Relaxed structures: Ag2CdSiSe3Te

In Ag2CdSiSe3Te, a fraction x of the Ag atoms was replaced by Li. Every composition used one cell of 8 atoms with 2 of these sites, and the atoms and the lattice relaxed.

Ag2CdSiSe3Te (Cm), relaxed in r2SCAN-L (VASP):
{"group": "Cm", "cell": {"a": 8.53, "b": 8.349, "c": 7.419, "beta": 123.89}, "sites": [["Ag", "4b", 0.0101, 0.2297, 0.9999], ["Cd", "2a", 0.4854, 0, 0.4834], ["Se", "2a", 0.3675, 0.5, 0.7001], ["Se", "4b", 0.3792, 0.2798, 0.2543], ["Si", "2a", 0.4763, 0.5, 0.4794], ["Te", "2a", 0.3321, 0, 0.7386]]}

Ag2CdSiSe3Te (Cm), relaxed in optB88-vdW (CP2K):
{"group": "Cm", "cell": {"a": 8.613, "b": 8.439, "c": 7.466, "beta": 124.13}, "sites": [["Ag", "4b", 0.0117, 0.2275, 0.0005], ["Cd", "2a", 0.482, 0, 0.4831], ["Se", "2a", 0.3658, 0.5, 0.7004], ["Se", "4b", 0.3793, 0.2791, 0.2515], ["Si", "2a", 0.4759, 0.5, 0.4793], ["Te", "2a", 0.3342, 0, 0.7429]]}

LiAgCdSiSe3Te (P1), relaxed in PBEsol (our DFT code):
8
Lattice="-4.0971 2.3407 -3.4644 4.0874 2.391 -3.4181 -0.0442 -7.212 -0.0179" pbc="T T T"
Te -0.108 1.289 -4.536
Se 2.29 -2.453 -4.369
Se -2.259 -2.521 -4.305
Cd 0.013 -1.319 -3.525
Li -2.344 -4.842 -3.401
Ag 2.139 2.326 -3.405
Se 0.049 -1.481 -0.875
Si 0.005 -3.65 -0.161

LiAgCdSiSe3Te (P1), relaxed in r2SCAN (our DFT code):
8
Lattice="-4.1338 2.3695 -3.4777 4.1399 2.4005 -3.4636 -0.027 -7.2816 -0.0257" pbc="T T T"
Te -0.082 1.274 -4.599
Se 2.329 -2.451 -4.423
Se -2.301 -2.531 -4.322
Li -2.303 -4.895 -3.45
Cd 0.014 -1.344 -3.543
Ag 2.183 2.353 -3.443
Se 0.065 -1.518 -0.87
Si 0.004 -3.688 -0.168

LiAgCdSiSe3Te (P1), relaxed in optB88-vdW (CP2K):
8
Lattice="-4.1929 2.4056 -3.5179 4.2014 2.4362 -3.507 -0.027 -7.3218 0.0219" pbc="T T T"
Te -0.094 1.337 -4.621
Se 2.359 -2.448 -4.465
Se -2.344 -2.55 -4.33
Cd 0.003 -1.321 -3.579
Ag 2.242 2.393 -3.481
Li -2.334 -4.904 -3.443
Se 0.089 -1.509 -0.864
Si -0.002 -3.707 -0.138

Li2CdSiSe3Te (Cm), relaxed in r2SCAN-L (VASP):
{"group": "Cm", "cell": {"a": 8.416, "b": 8.271, "c": 7.106, "beta": 124.99}, "sites": [["Cd", "2a", 0.4916, 0, 0.4815], ["Li", "4b", 0.007, 0.2293, 0.0041], ["Se", "2a", 0.381, 0.5, 0.7201], ["Se", "4b", 0.3674, 0.2812, 0.2359], ["Si", "2a", 0.4774, 0.5, 0.4782], ["Te", "2a", 0.3409, 0, 0.7503]]}

Li2CdSiSe3Te (Cm), relaxed in optB88-vdW (CP2K):
{"group": "Cm", "cell": {"a": 8.482, "b": 8.344, "c": 7.156, "beta": 125.34}, "sites": [["Cd", "2a", 0.4917, 0, 0.4819], ["Li", "4b", 0.0046, 0.2301, 0.0029], ["Se", "2a", 0.3831, 0.5, 0.7231], ["Se", "4b", 0.3655, 0.2805, 0.2329], ["Si", "2a", 0.4791, 0.5, 0.4791], ["Te", "2a", 0.3457, 0, 0.7542]]}
